Orthorhombic Sr3PtAlIn2Sn2 from first principles

This crystal was derived from Sr3PtIn3Sn2 (P-62m) by replacing 33.3% of the In by Al in an ordered pattern.

VASP relaxed the cell in r2SCAN, with PBE PAW potentials (Al, Sr_sv, In_d, Sn_d, Pt), a 450 eV cutoff, Gaussian smearing of 0.1 eV. That geometry also served for the hybrid HSE06 (VASP). A copy was also relaxed with PBEsol (Quantum ESPRESSO) and the machine-learned potential MACE-MPA-0.

Computing times, on virtual CPUs of a shared Intel Xeon server
Method | k-points | One run
r2SCAN (VASP) | 5×5×7 | not given
r2SCAN (GPAW) | 5×5×7 | 11 min on 8 CPUs
PBEsol (Quantum ESPRESSO) | 5×5×7 | not given
TPSS (VASP) | 5×5×7 | not given
r2SCAN-L (VASP) | 5×5×7 | not given
HSE06 (VASP) | 6×6×8 | not given
MACE-MPA-0 | n/a | under 1 s on 1 CPU
One run is the wall time to compute the 9-atom cell from scratch, at fixed geometry with those k-points, plus any analysis of its bands, orbitals and charges, which differs between methods. HSE06 (VASP) takes its exact exchange from every second k-point along each axis.

HSE06 tends to make a metal's bands too wide and its moments too large, so a GGA is often nearer to measurement. The density of states is a broadened average over interpolated bands, and can be 20% or more from the value at the Fermi level itself. The k-mesh alone can make changes of about 3% in the density of states, so its trend here is hardly resolved.

Method | Formation energy (eV/atom) | Volume per atom (Å³) | Bulk modulus (GPa) | Density of states within 0.4 eV of E_F (states/eV per atom)
r2SCAN | −0.687 | 26.92 | n/a | 0.42
HSE06 | n/a | n/a | n/a | 0.35
PBEsol | −0.626 | 25.85 | n/a | 0.44
MACE-MPA-0 | −0.601 | 27.49 | 45 | n/a

It has no band gap in r2SCAN. It has none in HSE06 either.

At 0 K, MACE-MPA-0 finds no imaginary vibration in a supercell of 72 atoms.

The crystal is orthorhombic, Amm2 (No. 38), with a = 4.685 Å, b = 13.550 Å, c = 7.633 Å. Its sites are Sr 2a (0, 0, 0.409), 4d (0, 0.2960, 0.298); Al 2b (1/2, 0, 0.787); In 4e (1/2, 0.1154, 0.111); Sn 4e (1/2, 0.3382, 0.005); Pt 2a (0, 0, 0.975).